Crystal record: NaCdBO3 (C2/c)

NaCdBO3 was modelled from NaMgBO3 (C2/c) by replacing Mg by Cd.

Method
Structure relaxed by r2SCAN in the program VASP. Also run on that structure: the hybrid HSE06@PBE (GPAW). Relaxed separately: PBEsol (Quantum ESPRESSO) and the machine-learned potential SevenNet-l3i5+D3(BJ).

Computing times, on virtual CPUs of a shared Intel Xeon server
Method | k-points | One run
r2SCAN (VASP) | 6×6×5 | not given
PBEsol (Quantum ESPRESSO) | 6×6×5 | 3.4 min on 2 CPUs
LAK (VASP) | 6×6×5 | not given
HSE06@PBE (GPAW) | 4×4×3 | not given
SevenNet-l3i5+D3(BJ) | n/a | under 1 s on 1 CPU
One run is the wall time to compute the 12-atom cell from scratch, at fixed geometry with those k-points, plus any analysis of its bands, orbitals and charges, which differs between methods.

A machine-learned potential finds that this structure, once disturbed, distorts and gains at least 14 meV per atom.

Properties
Property | r2SCAN | HSE06@PBE | PBEsol | SevenNet-l3i5+D3(BJ)
Band gap (eV) | 2.70 | 3.80 | 2.03 | n/a
Formation energy (eV/atom) | −2.015 | n/a | −1.833 | −1.841
Volume per atom (Å³) | 11.84 | n/a | 11.93 | 11.87
Harmonic-mean electron mass (m_e) | 0.443 | n/a | 0.436 | n/a
Harmonic-mean hole mass (m_e) | 1.60 | n/a | 1.50 | n/a

In r2SCAN the gap is direct; the valence edge is mainly O p; the conduction edge is mainly Cd s and O s.

Stability
At 0 K, SevenNet-l3i5+D3(BJ) finds it unstable, with imaginary vibration at the zone centre (down to 119i cm⁻¹).

Structure
data_NaCdBO3
_symmetry_space_group_name_H-M 'C2/c'
_symmetry_Int_Tables_number 15
_cell_length_a 5.137
_cell_length_b 9.266
_cell_length_c 6.148
_cell_angle_alpha 90
_cell_angle_beta 103.91
_cell_angle_gamma 90
loop_
_atom_site_label
_atom_site_fract_x
_atom_site_fract_y
_atom_site_fract_z
B1 0 0.6727 0.25
O1 0.2957 0.1002 0.3128
O2 0 0.1776 0.75
Na1 0 0.3304 0.25
Cd1 0 0 0